Ti2Co3NiSi4 (C222)

Ti2Co3NiSi4 was built from Hf2Co3NiSi4 (C222; itself made from Co2HfSi2 by substitution) by replacing Hf by Ti.

How was it computed?
Structure relaxed by r2SCAN in our DFT code. Relaxed separately: the hybrid HSE06 (our DFT code), PBEsol (our DFT code) and the machine-learned potential SevenNet-l3i5.

Computing times, on virtual CPUs of a shared AMD EPYC server
Method | k-points | One run
r2SCAN (our DFT code) | 7×7×6 | 1.8 min on 1 CPU
PBEsol (our DFT code) | 7×7×6 | 58 s on 1 CPU
r2SCAN (our DFT code, second run) | 7×7×6 | 85 s on 1 CPU
MS1 (VASP) | 7×7×6 | not given
HSE06 (our DFT code) | 7×7×6 | 86 s on 6 CPUs
HISS (our DFT code) | 7×7×6 | 1.8 min on 6 CPUs
SevenNet-l3i5 | n/a | under 1 s on 1 CPU
One run is the wall time to compute the 10-atom cell from scratch, at fixed geometry with those k-points, plus any analysis of its bands, orbitals and charges, which differs between methods.

The properties listed below are for a state with no moment on Co or Ni. HSE06 tends to make a metal's bands too wide and its moments too large, so a GGA is often nearer to measurement. The density of states is a broadened average over interpolated bands, and can be 20% or more from the value at the Fermi level itself.

Where are the atoms?
data_Ti2Co3NiSi4
_symmetry_space_group_name_H-M 'C222'
_symmetry_Int_Tables_number 21
_cell_length_a 5.098
_cell_length_b 9.686
_cell_length_c 5.096
_cell_angle_alpha 90
_cell_angle_beta 90
_cell_angle_gamma 90
loop_
_atom_site_label
_atom_site_fract_x
_atom_site_fract_y
_atom_site_fract_z
Si1 0.2469 0.1324 0.2522
Co1 0 0.5 0.5
Co2 0 0 0.5
Co3 0 0 0
Ni1 0 0.5 0
Ti1 0.25 0.25 0.7458

What does the calculation predict?
Property | r2SCAN | HSE06 | PBEsol | SevenNet-l3i5
Formation energy (eV/atom) | −0.575 | −0.497 | −0.692 | −0.680
Volume per atom (Å³) | 12.58 | 12.40 | 12.49 | 12.78
Bulk modulus (GPa) | 192 | n/a | 192 | 197
Density of states at E_F (states/eV per atom) | 0.60 | 0.37 | 0.65 | n/a
Shear modulus (GPa) | 95 | n/a | 89 | 50
Debye temperature from elasticity (K) | 575 | n/a | 558 | 423

It has no band gap in r2SCAN, and the states at the Fermi level are mainly Ti d and Co d. It has none in HSE06 or HISS either.

What is known of its stability?
At 0 K, PBEsol finds no imaginary vibration at the zone centre.